Relaxed structures: HfNiSn

In HfNiSn, a fraction x of the Hf atoms was replaced by Zr. Every composition used one cell of 12 atoms with 4 of these sites, and the atoms and the lattice relaxed.

Hf3ZrNi4Sn4 (P-43m), relaxed in LDA (Quantum ESPRESSO):
{"group": "P-43m", "cell": {"a": 5.997}, "sites": [["Hf", "3c", 0, 0.5, 0.5], ["Ni", "4e", 0.2506, 0.2506, 0.2506], ["Sn", "1b", 0.5, 0.5, 0.5], ["Sn", "3d", 0, 0, 0.5], ["Zr", "1a", 0, 0, 0]]}

HfZrNi2Sn2 (P-4m2), relaxed in PBEsol (VASP):
{"group": "P-4m2", "cell": {"a": 4.28, "c": 6.053}, "sites": [["Hf", "1c", 0.5, 0.5, 0.5], ["Ni", "2g", 0, 0.5, 0.748], ["Sn", "1b", 0.5, 0.5, 0], ["Sn", "1d", 0, 0, 0.5], ["Zr", "1a", 0, 0, 0]]}

HfZrNi2Sn2 (P-4m2), relaxed in LDA (Quantum ESPRESSO):
{"group": "P-4m2", "cell": {"a": 4.246, "c": 6.005}, "sites": [["Hf", "1c", 0.5, 0.5, 0.5], ["Ni", "2g", 0, 0.5, 0.7486], ["Sn", "1b", 0.5, 0.5, 0], ["Sn", "1d", 0, 0, 0.5], ["Zr", "1a", 0, 0, 0]]}

HfZr3Ni4Sn4 (P-43m), relaxed in LDA (Quantum ESPRESSO):
{"group": "P-43m", "cell": {"a": 6.01}, "sites": [["Hf", "1b", 0.5, 0.5, 0.5], ["Ni", "4e", 0.2507, 0.2507, 0.7493], ["Sn", "1a", 0, 0, 0], ["Sn", "3c", 0, 0.5, 0.5], ["Zr", "3d", 0, 0, 0.5]]}

ZrNiSn (F-43m), relaxed in LDA (Quantum ESPRESSO):
{"group": "F-43m", "cell": {"a": 6.013}, "sites": [["Ni", "4c", 0.25, 0.25, 0.25], ["Sn", "4b", 0, 0, 0.5], ["Zr", "4a", 0, 0, 0]]}
